Computed properties of HfTiSe4 (Pc)

HfTiSe4 was modelled from HfTiS4 (Pc; itself made from HfO2 by substitution) by replacing S by Se.

Method
The geometry is from PBE (GPAW, 550 eV cutoff) under symmetry constraints. Single-point runs followed with the hybrid HSE06 (VASP). Values from the machine-learned potential PET-MAD-S 1.6 follow a separate relaxation.

Computing times, on virtual CPUs of a shared server
Method | k-points | One run
PBE (GPAW) | 5×5×4 | 5.4 min on 2 CPUs
HSE06 (VASP) | 3×3×3 | not given
PET-MAD-S 1.6 | n/a | under 1 s on 1 CPU
One run is the wall time to compute the 12-atom cell from scratch, at fixed geometry with those k-points, plus any analysis of its bands, orbitals and charges, which differs between methods.

The HSE06 k-mesh misses a band edge, which was reached by a step of 0.09 eV along the PBE bands.

Structure
The crystal is monoclinic (Pc). Its primitive cell in extended XYZ format, in Å:
12
Lattice="-6.3573 0 -0.0446 0 -6.3111 0 0.0459 0 6.5662" pbc="T T T"
Se -3.999 -0.579 2.536
Se -0.878 -0.483 0.817
Se -3.1 -2.748 4.894
Se -0.025 -2.728 4.898
Se -0.048 -3.583 1.615
Se -3.123 -3.563 1.611
Se -3.976 -5.732 5.819
Se -0.856 -5.828 4.101
Ti -1.571 -1.749 2.813
Ti -1.548 -4.562 6.096
Hf -4.769 -1.763 0.356
Hf -4.746 -4.548 3.639

Properties
Property | Method and value
Band gap (eV) | PBE gives 0.30, HSE06 gives 0.98
Formation energy (eV/atom) | PBE gives −1.020, PET-MAD-S 1.6 gives −1.211
Volume per atom (Å³) | PBE gives 21.95, PET-MAD-S 1.6 gives 21.66
Bulk modulus (GPa) | PET-MAD-S 1.6 gives 86
Harmonic-mean hole mass (m_e) | PBE gives 0.33

In PBE the gap is indirect; the valence edge is mainly Se p; the conduction edge is mainly Ti d.

Stability
At 0 K, PET-MAD-S 1.6 finds no imaginary vibration at the zone centre.